Relaxed structures: MgZr3N4

In MgZr3N4, every Zr atom was replaced by Sn or Hf. Each began in the structure of MgZr3N4, and the atoms and the lattice relaxed within its symmetry.

MgZr3N4 (I4/mmm), relaxed in PBEsol (VASP):
{"group": "I4/mmm", "cell": {"a": 4.504, "c": 9.049}, "sites": [["Mg", "2a", 0, 0, 0], ["N", "4c", 0, 0.5, 0], ["N", "4e", 0, 0, 0.2468], ["Zr", "2b", 0, 0, 0.5], ["Zr", "4d", 0, 0.5, 0.25]]}

MgZr3N4 (I4/mmm), relaxed in N12 (VASP):
{"group": "I4/mmm", "cell": {"a": 4.484, "c": 9.005}, "sites": [["Mg", "2a", 0, 0, 0], ["N", "4c", 0, 0.5, 0], ["N", "4e", 0, 0, 0.2455], ["Zr", "2b", 0, 0, 0.5], ["Zr", "4d", 0, 0.5, 0.25]]}

MgZr3N4 (I4/mmm), relaxed in WC (SIESTA):
{"group": "I4/mmm", "cell": {"a": 4.52, "c": 9.083}, "sites": [["Mg", "2a", 0, 0, 0], ["N", "4c", 0, 0.5, 0], ["N", "4e", 0, 0, 0.2472], ["Zr", "2b", 0, 0, 0.5], ["Zr", "4d", 0, 0.5, 0.25]]}

MgSn3N4 (I4/mmm), unstable to distortion according to a learned potential, relaxed in PBEsol (VASP):
{"group": "I4/mmm", "cell": {"a": 4.661, "c": 9.346}, "sites": [["Mg", "2a", 0, 0, 0], ["N", "4c", 0, 0.5, 0], ["N", "4e", 0, 0, 0.2456], ["Sn", "2b", 0, 0, 0.5], ["Sn", "4d", 0, 0.5, 0.25]]}

MgSn3N4 (I4/mmm), unstable to distortion according to a learned potential, relaxed in N12 (VASP):
{"group": "I4/mmm", "cell": {"a": 4.639, "c": 9.294}, "sites": [["Mg", "2a", 0, 0, 0], ["N", "4c", 0, 0.5, 0], ["N", "4e", 0, 0, 0.2427], ["Sn", "2b", 0, 0, 0.5], ["Sn", "4d", 0, 0.5, 0.25]]}

MgSn3N4 (I4/mmm), unstable to distortion according to a learned potential, relaxed in WC (SIESTA):
{"group": "I4/mmm", "cell": {"a": 4.708, "c": 9.422}, "sites": [["Mg", "2a", 0, 0, 0], ["N", "4c", 0, 0.5, 0], ["N", "4e", 0, 0, 0.2458], ["Sn", "2b", 0, 0, 0.5], ["Sn", "4d", 0, 0.5, 0.25]]}

MgHf3N4 (I4/mmm), relaxed in PBEsol (VASP):
{"group": "I4/mmm", "cell": {"a": 4.449, "c": 8.94}, "sites": [["Hf", "2b", 0, 0, 0.5], ["Hf", "4d", 0, 0.5, 0.25], ["Mg", "2a", 0, 0, 0], ["N", "4c", 0, 0.5, 0], ["N", "4e", 0, 0, 0.2473]]}

MgHf3N4 (I4/mmm), relaxed in N12 (VASP):
{"group": "I4/mmm", "cell": {"a": 4.423, "c": 8.884}, "sites": [["Hf", "2b", 0, 0, 0.5], ["Hf", "4d", 0, 0.5, 0.25], ["Mg", "2a", 0, 0, 0], ["N", "4c", 0, 0.5, 0], ["N", "4e", 0, 0, 0.2459]]}

MgHf3N4 (I4/mmm), relaxed in WC (SIESTA):
{"group": "I4/mmm", "cell": {"a": 4.467, "c": 8.981}, "sites": [["Hf", "2b", 0, 0, 0.5], ["Hf", "4d", 0, 0.5, 0.25], ["Mg", "2a", 0, 0, 0], ["N", "4c", 0, 0.5, 0], ["N", "4e", 0, 0, 0.2476]]}
